Orthorhombic TaWMo2S8 from first principles

The starting structure is that of MoS2 (P6_3/mmc), with 1/4 of the Mo replaced by W and 1/4 of the Mo replaced by Ta in one ordered arrangement.

Structure relaxed by PBE+D3(BJ) in the program VASP.

Computing times, on virtual CPUs of a shared server
Method | k-points | One run
PBE+D3(BJ) (VASP) | 11×3×6 | not given
r2SCAN (Quantum ESPRESSO) | 11×3×6 | 14 min on 12 CPUs
One run is the wall time to compute the 12-atom cell from scratch, at fixed geometry with those k-points, plus any analysis of its bands, orbitals and charges, which differs between methods.

The density of states is a broadened average over interpolated bands, and can be 20% or more from the value at the Fermi level itself. The formation energy's elemental references include the S8 molecule. The k-mesh alone can make changes of about 3% in the density of states, so its trend here is hardly resolved.

The crystal is orthorhombic (Pmm2). Its primitive cell in extended XYZ format, in Å:
12
Lattice="3.1907 0 0 0 0 -11.9727 0 5.5342 0" pbc="T T T"
S 1.595 1.866 -1.59
S 0 0.922 -4.438
S 1.595 1.866 -10.383
S 0 0.922 -7.534
S 0 4.59 -1.563
S 1.595 3.688 -4.438
S 0 4.59 -10.41
S 1.595 3.688 -7.535
Mo 1.595 1.844 -5.986
Mo 0 4.611 -5.986
Ta 0 0.94 0
W 1.595 3.678 0

Method | Formation energy (eV/atom) | Volume per atom (Å³) | Density of states within 0.4 eV of E_F (states/eV per atom)
PBE+D3(BJ) | −1.024 | 17.62 | 0.22

It has no band gap in PBE+D3(BJ), and the states at the Fermi level are mainly W d, Ta d and S p.